Crystal record: YZnNiPb2 (I-4m2)

YZnNiPb2 was modelled from YZnNiGe2 (I-4m2) by replacing Ge by Pb.

Method
r2SCAN: meta-GGA DFT (our DFT code), gave the structure
HSE06: hybrid DFT (our DFT code), relaxed for itself
PBEsol: plane-wave DFT (our DFT code), relaxed for itself

Computing times, on virtual CPUs of a shared AMD EPYC server
Method | k-points | One run
r2SCAN (our DFT code) | 10×10×10 | 76 s on 1 CPU
PBEsol (our DFT code) | 10×10×10 | 57 s on 1 CPU
r2SCAN+rVV10 (VASP) | 10×10×10 | not given
mTASK (VASP) | 10×10×10 | not given
HSE06 (our DFT code) | 8×8×8 | 56 s on 6 CPUs
PBEsol+DMFT (w2dynamics) | 10×10×10 | not given
One run is the wall time to compute the 5-atom cell from scratch, at fixed geometry with those k-points, plus any analysis of its bands, orbitals and charges, which differs between methods. DMFT's k-points and times are for primitive cells, which can have fewer atoms, and one run covers its bands and all the iterations of its loop.

A machine-learned potential finds that this structure, once disturbed, distorts and gains at least 138 meV per atom. The properties listed below are for a state with no moment on Ni. HSE06 tends to make a metal's bands too wide and its moments too large, so a GGA is often nearer to measurement. The density of states is a broadened average over interpolated bands, and can be 20% or more from the value at the Fermi level itself.

Properties
Property | r2SCAN | HSE06 | PBEsol
Formation energy (eV/atom) | −0.099 | −0.137 | −0.058
Volume per atom (Å³) | 22.17 | 22.16 | 21.65
Density of states at E_F (states/eV per atom) | 0.27 | 0.21 | 0.30
Highest phonon at Γ (cm⁻¹) | 174 | 177 | 176

It has no band gap in r2SCAN, and the states at the Fermi level are mainly Y d and Ni d. It has none in HSE06 either. The machine-learned potential SevenNet-0 has no result, as its cell changes shape by over a third as it relaxes. Dynamical mean-field theory (PBEsol+DMFT in w2dynamics; U = 8.5 eV and J = 0.93 eV on Ni d) describes the paramagnet at 600 K. Such results depend on U and J. The paramagnet is a Fermi liquid. It has a mass enhancement of 1.2 and no large unscreened d moment.

Stability
At 0 K, r2SCAN finds it unstable, with imaginary vibration at the zone centre (down to 64i cm⁻¹).

Structure
The crystal is tetragonal (I-4m2). Its primitive cell in JSON:
{"lattice_angstrom": [[-4.307, 0.0, 0.0], [0.0, 4.307, 0.0], [2.1535, -2.1535, -5.9758]], "species": ["Ni", "Zn", "Pb", "Pb", "Y"], "fractional": [[0.25, 0.75, 0.5], [0.75, 0.25, 0.5], [0.6228, 0.6228, 0.2457], [0.3772, 0.3772, 0.7543], [0.0, 0.0, 0.0]]}